Crystal record: Hf4GaSnN2 (P-6m2)

Hf4GaSnN2 was built from Zr4GaSnN2 (P-6m2) by replacing Zr by Hf.

Our DFT code relaxed the cell in r2SCAN, with our DFT code's soft PAW datasets, plane waves to 500 eV, Gaussian smearing of 0.1 eV. A copy was also relaxed with PBEsol (our DFT code) and the machine-learned potential MACE-MPA-0.

Computing times, on virtual CPUs of a shared Intel Xeon server
Method | k-points | One run
r2SCAN (our DFT code) | 14×14×3 | 2.4 min on 1 CPU
PBEsol (our DFT code) | 14×14×3 | 1.9 min on 1 CPU
SCAN+rVV10 (VASP) | 14×14×3 | not given
r2SCAN+SOC (our DFT code) | 14×14×3 | 2.7 min on 4 CPUs
HSE06 (our DFT code) | 11×11×3 | 1.8 min on 8 CPUs
MACE-MPA-0 | n/a | under 1 s on 1 CPU
One run is the wall time to compute the 8-atom cell from scratch, at fixed geometry with those k-points, plus any analysis of its bands, orbitals and charges, which differs between methods.

The resistivity is only the part that phonons cause in a perfect, ordered crystal, by the Boltzmann equation with harmonic phonons and no thermal expansion. In tests, half of 74 compounds measured 1.1 to 2 times r2SCAN's value, or 1.2 to 2.1 times PBEsol's, in part from their defects. A quarter measured more, carbides often several times as much, and a few about a third less than was computed. Spin-orbit coupling is left out, and can matter with Hf: in tests with Ta, W, Re, Ir and Pt, leaving it out put the resistivity 4 to 36% low. The mean over directions is the inverse of the mean conductivity, and is near a polycrystal's value.

Property | r2SCAN | PBEsol | MACE-MPA-0
Formation energy (eV/atom) | −1.148 | −1.183 | −1.091
Volume per atom (Å³) | 15.98 | 15.69 | 16.14
Resistivity from phonons at 300 K (mean over directions), in μΩ cm | 24.4 | 21.7 | n/a
Bulk modulus (GPa) | n/a | 168 | 142

It has no band gap in r2SCAN, and the states at the Fermi level are mainly Hf d. It has none in HSE06 either.

At 0 K, r2SCAN finds no imaginary vibration in a supercell of 400 atoms.

The crystal is hexagonal (P-6m2). Its primitive cell in POSCAR format:
Hf4GaSnN2
1.0
3.2268 0 0
-1.6134 2.7945 0
0 0 14.1742
N Ga Hf Sn
2 1 4 1
Direct
0.6667 0.3333 0.2415
0.6667 0.3333 0.7585
0 0 0
0 0 0.3322
0 0 0.6678
0.3333 0.6667 0.1542
0.3333 0.6667 0.8458
0.3333 0.6667 0.5